Crystal record: ZrSc2B6 (R-3m)

This crystal was derived from ZrB2 (P6/mmm) by replacing 66.7% of the Zr by Sc in an ordered pattern.

Method
PBEsol: plane-wave DFT (VASP), gave the structure
PET-OMAD-S: machine-learned potential, relaxed for itself

Computing times, on virtual CPUs of a shared server
Method | k-points | One run
PBEsol (VASP) | 7×7×7 | 82 s on 1 CPU
PET-OMAD-S | n/a | under 1 s on 1 CPU
One run is the wall time to compute the 9-atom cell from scratch, at fixed geometry with those k-points, plus any analysis of its bands, orbitals and charges, which differs between methods.

The thermal expansion is from quasi-harmonic theory to first order, for the perfect crystal. Against 85 measured crystals, PBEsol's mean coefficient was typically 8% off in insulators and 12% in metals, mostly too low, and one time in ten a quarter off or more. The phonons were computed in supercells, with k-meshes of their own and a smearing of 0.3 eV. The learned potential's expansion is only a rough guide: typically 10% off PBEsol's, and at times a third or more. A metal's electrons add a small part, which the learned potential leaves out. The heat capacity is that of harmonic phonons and any free electrons at the static lattice, with the work of expansion. Against 97 measured crystals, PBEsol's heat capacity was typically 1.5% off, and one time in ten 5% or more.

Structure
data_ZrSc2B6
_symmetry_space_group_name_H-M 'R-3m'
_symmetry_Int_Tables_number 166
_cell_length_a 5.433
_cell_length_b 5.433
_cell_length_c 10.495
_cell_angle_alpha 90
_cell_angle_beta 90
_cell_angle_gamma 120
loop_
_atom_site_label
_atom_site_fract_x
_atom_site_fract_y
_atom_site_fract_z
B1 0 0.3331 0
Sc1 0 0 0.1678
Zr1 0 0 0.5

Properties
Method | Formation energy (eV/atom) | Volume per atom (Å³) | Mean linear thermal expansion coefficient at 300 K (10⁻⁶/K) | Heat capacity at constant pressure at 300 K (J/(K·mol of atoms))
PBEsol | −0.952 | 9.94 | 5.24 | 16.2
PET-OMAD-S | −0.972 | 9.90 | 5.48 | 16.4

It has no band gap in PBEsol, and the states at the Fermi level are mainly Sc d, Zr d and B p.

Stability
At 0 K, PBEsol finds no imaginary vibration at the zone centre.